Relaxed structures: Sc2GaAlN4

In Sc2GaAlN4, one Al atom in 4 was replaced by Cd, In or Sn. All runs used one cell of 32 atoms, in which the atoms and the lattice relaxed.

Sc2GaAlN4 (P2/m), relaxed in r2SCAN:
{"group": "P2/m", "cell": {"a": 5.243, "b": 3.074, "c": 5.329, "beta": 109.86}, "sites": [["Al", "1a", 0, 0, 0], ["Ga", "1f", 0, 0.5, 0.5], ["N", "2m", 0.2346, 0, 0.7504], ["N", "2n", 0.2347, 0.5, 0.2393], ["Sc", "1e", 0.5, 0.5, 0], ["Sc", "1g", 0.5, 0, 0.5]]}

Sc2GaAlN4 (P2/m), relaxed in PBEsol:
{"group": "P2/m", "cell": {"a": 5.218, "b": 3.068, "c": 5.318, "beta": 109.93}, "sites": [["Al", "1a", 0, 0, 0], ["Ga", "1f", 0, 0.5, 0.5], ["N", "2m", 0.2359, 0, 0.7509], ["N", "2n", 0.236, 0.5, 0.2396], ["Sc", "1e", 0.5, 0.5, 0], ["Sc", "1g", 0.5, 0, 0.5]]}

Sc2GaAlN4 (P2/m), relaxed in HSE06:
{"group": "P2/m", "cell": {"a": 5.231, "b": 3.068, "c": 5.317, "beta": 109.85}, "sites": [["Al", "1a", 0, 0, 0], ["Ga", "1f", 0, 0.5, 0.5], ["N", "2m", 0.2353, 0, 0.7504], ["N", "2n", 0.2353, 0.5, 0.2399], ["Sc", "1e", 0.5, 0.5, 0], ["Sc", "1g", 0.5, 0, 0.5]]}

Cd substituting for Al in Sc2GaAlN4 (P2/m), 1 in 4, relaxed in r2SCAN:
{"group": "C2/m", "cell": {"a": 10.778, "b": 6.223, "c": 10.085, "beta": 100.12}, "sites": [["Al", "2b", 0, 0.5, 0], ["Al", "4i", 0.249, 0, 0.5022], ["Cd", "2a", 0, 0, 0], ["Ga", "4e", 0.25, 0.25, 0], ["Ga", "4h", 0, 0.2473, 0.5], ["N", "4i", 0.0665, 0, 0.381], ["N", "4i", 0.0702, 0.5, 0.3856], ["N", "4i", 0.1844, 0.5, 0.1171], ["N", "4i", 0.198, 0, 0.1274], ["N", "8j", 0.0638, 0.2671, 0.874], ["N", "8j", 0.1885, 0.2455, 0.615], ["Sc", "4i", 0.1221, 0.5, 0.7403], ["Sc", "4i", 0.124, 0, 0.7518], ["Sc", "8j", 0.1262, 0.2495, 0.2494]]}

Cd substituting for Al in Sc2GaAlN4 (P2/m), 1 in 4, relaxed in PBEsol:
{"group": "C2/m", "cell": {"a": 10.75, "b": 6.209, "c": 10.024, "beta": 100.18}, "sites": [["Al", "2b", 0, 0.5, 0], ["Al", "4i", 0.2489, 0, 0.502], ["Cd", "2a", 0, 0, 0], ["Ga", "4e", 0.25, 0.25, 0], ["Ga", "4h", 0, 0.2473, 0.5], ["N", "4i", 0.0664, 0, 0.3802], ["N", "4i", 0.0702, 0.5, 0.3851], ["N", "4i", 0.1843, 0.5, 0.1177], ["N", "4i", 0.1981, 0, 0.128], ["N", "8j", 0.0638, 0.2671, 0.8734], ["N", "8j", 0.1887, 0.2455, 0.6157], ["Sc", "4i", 0.1218, 0.5, 0.7397], ["Sc", "4i", 0.124, 0, 0.7522], ["Sc", "8j", 0.1261, 0.2492, 0.2491]]}

In substituting for Al in Sc2GaAlN4 (P2/m), 1 in 4, relaxed in r2SCAN:
{"group": "C2/m", "cell": {"a": 10.763, "b": 6.211, "c": 10.096, "beta": 100.13}, "sites": [["Al", "2b", 0, 0.5, 0], ["Al", "4i", 0.2497, 0, 0.5009], ["Ga", "4e", 0.25, 0.25, 0], ["Ga", "4h", 0, 0.2495, 0.5], ["In", "2a", 0, 0, 0], ["N", "4i", 0.0662, 0, 0.3815], ["N", "4i", 0.0688, 0.5, 0.385], ["N", "4i", 0.184, 0.5, 0.1176], ["N", "4i", 0.1937, 0, 0.1248], ["N", "8j", 0.0632, 0.2625, 0.876], ["N", "8j", 0.1889, 0.2469, 0.6156], ["Sc", "4i", 0.1236, 0.5, 0.7448], ["Sc", "4i", 0.1249, 0, 0.7478], ["Sc", "8j", 0.1262, 0.2511, 0.2522]]}

In substituting for Al in Sc2GaAlN4 (P2/m), 1 in 4, relaxed in PBEsol:
{"group": "C2/m", "cell": {"a": 10.739, "b": 6.197, "c": 10.042, "beta": 100.16}, "sites": [["Al", "2b", 0, 0.5, 0], ["Al", "4i", 0.2496, 0, 0.5008], ["Ga", "4e", 0.25, 0.25, 0], ["Ga", "4h", 0, 0.2492, 0.5], ["In", "2a", 0, 0, 0], ["N", "4i", 0.0662, 0, 0.3808], ["N", "4i", 0.0688, 0.5, 0.3844], ["N", "4i", 0.1841, 0.5, 0.1181], ["N", "4i", 0.1939, 0, 0.1255], ["N", "8j", 0.0631, 0.2627, 0.8752], ["N", "8j", 0.1891, 0.2469, 0.6163], ["Sc", "4i", 0.1234, 0.5, 0.744], ["Sc", "4i", 0.1249, 0, 0.7481], ["Sc", "8j", 0.1261, 0.2509, 0.2519]]}

In substituting for Al in Sc2GaAlN4 (P2/m), 1 in 4, relaxed in HSE06:
{"group": "C2/m", "cell": {"a": 10.737, "b": 6.196, "c": 10.075, "beta": 100.14}, "sites": [["Al", "2b", 0, 0.5, 0], ["Al", "4i", 0.2498, 0, 0.5008], ["Ga", "4e", 0.25, 0.25, 0], ["Ga", "4h", 0, 0.2495, 0.5], ["In", "2a", 0, 0, 0], ["N", "4i", 0.066, 0, 0.3812], ["N", "4i", 0.0685, 0.5, 0.3847], ["N", "4i", 0.1842, 0.5, 0.1179], ["N", "4i", 0.1935, 0, 0.125], ["N", "8j", 0.0632, 0.262, 0.8758], ["N", "8j", 0.1888, 0.2471, 0.6159], ["Sc", "4i", 0.1237, 0.5, 0.7451], ["Sc", "4i", 0.125, 0, 0.7478], ["Sc", "8j", 0.1261, 0.2511, 0.2522]]}

Sn substituting for Al in Sc2GaAlN4 (P2/m), 1 in 4, relaxed in r2SCAN:
{"group": "C2/m", "cell": {"a": 10.719, "b": 6.181, "c": 10.134, "beta": 100.0}, "sites": [["Al", "2b", 0, 0.5, 0], ["Al", "4i", 0.2497, 0, 0.4993], ["Ga", "4e", 0.25, 0.25, 0], ["Ga", "4h", 0, 0.2493, 0.5], ["N", "4i", 0.0669, 0, 0.3835], ["N", "4i", 0.0674, 0.5, 0.3847], ["N", "4i", 0.1839, 0.5, 0.1172], ["N", "4i", 0.1892, 0, 0.1201], ["N", "8j", 0.0626, 0.2578, 0.8805], ["N", "8j", 0.1887, 0.2494, 0.6153], ["Sc", "4i", 0.1239, 0.5, 0.745], ["Sc", "4i", 0.1257, 0, 0.7448], ["Sc", "8j", 0.1267, 0.2527, 0.2546], ["Sn", "2a", 0, 0, 0]]}

Sn substituting for Al in Sc2GaAlN4 (P2/m), 1 in 4, relaxed in PBEsol:
{"group": "C2/m", "cell": {"a": 10.695, "b": 6.167, "c": 10.083, "beta": 100.04}, "sites": [["Al", "2b", 0, 0.5, 0], ["Al", "4i", 0.2497, 0, 0.4994], ["Ga", "4e", 0.25, 0.25, 0], ["Ga", "4h", 0, 0.2492, 0.5], ["N", "4i", 0.0668, 0, 0.3827], ["N", "4i", 0.0674, 0.5, 0.3842], ["N", "4i", 0.1839, 0.5, 0.1177], ["N", "4i", 0.1896, 0, 0.121], ["N", "8j", 0.0626, 0.2582, 0.8795], ["N", "8j", 0.1888, 0.2493, 0.6158], ["Sc", "4i", 0.1238, 0.5, 0.7445], ["Sc", "4i", 0.1256, 0, 0.7449], ["Sc", "8j", 0.1267, 0.2526, 0.2546], ["Sn", "2a", 0, 0, 0]]}

Sn substituting for Al in Sc2GaAlN4 (P2/m), 1 in 4, relaxed in HSE06:
{"group": "C2/m", "cell": {"a": 10.692, "b": 6.165, "c": 10.112, "beta": 100.07}, "sites": [["Al", "2b", 0, 0.5, 0], ["Al", "4i", 0.2497, 0, 0.4993], ["Ga", "4e", 0.25, 0.25, 0], ["Ga", "4h", 0, 0.2494, 0.5], ["N", "4i", 0.0665, 0, 0.383], ["N", "4i", 0.067, 0.5, 0.3843], ["N", "4i", 0.1841, 0.5, 0.1173], ["N", "4i", 0.1891, 0, 0.1204], ["N", "8j", 0.0625, 0.2572, 0.8803], ["N", "8j", 0.1887, 0.2495, 0.6155], ["Sc", "4i", 0.124, 0.5, 0.7452], ["Sc", "4i", 0.1257, 0, 0.7448], ["Sc", "8j", 0.1267, 0.2526, 0.2546], ["Sn", "2a", 0, 0, 0]]}
